Relaxed structures: HfZrC2

One point defect at a time was put into HfZrC2: Hf-on-Zr antisite; Hf vacancy; Zr interstitial. The perfect cell has 28 atoms. Its lattice was held, and the atoms relaxed.

A neutral Hf-on-Zr antisite in HfZrC2 (R-3m), 28-atom cell, relaxed in PBEsol (VASP):
{"group": "R-3", "cell": {"a": 8.679, "c": 16.064}, "sites": [["C", "6c", 0, 0, 0.2488], ["C", "18f", 0.0473, 0.8107, 0.9159], ["C", "18f", 0.0478, 0.8095, 0.418], ["Hf", "3a", 0, 0, 0], ["Hf", "3b", 0, 0, 0.5], ["Hf", "18f", 0.0473, 0.8093, 0.1667], ["Zr", "18f", 0.0479, 0.8094, 0.6667]]}

A neutral Zr interstitial in HfZrC2 (R-3m), 28-atom cell, relaxed in PBEsol (VASP):
{"group": "R3", "cell": {"a": 8.679, "c": 16.064}, "sites": [["C", "3a", 0, 0, 0.4655], ["C", "3a", 0, 0, 0.9555], ["C", "9b", 0.0461, 0.8124, 0.6267], ["C", "9b", 0.047, 0.8054, 0.1346], ["C", "9b", 0.1397, 0.4327, 0.9648], ["C", "9b", 0.1529, 0.4305, 0.467], ["Hf", "3a", 0, 0, 0.2357], ["Hf", "9b", 0.0505, 0.8111, 0.8825], ["Hf", "9b", 0.1457, 0.432, 0.2115], ["Zr", "3a", 0, 0, 0.0837], ["Zr", "3a", 0, 0, 0.7137], ["Zr", "9b", 0.0385, 0.8001, 0.383], ["Zr", "9b", 0.103, 0.3749, 0.7082]]}
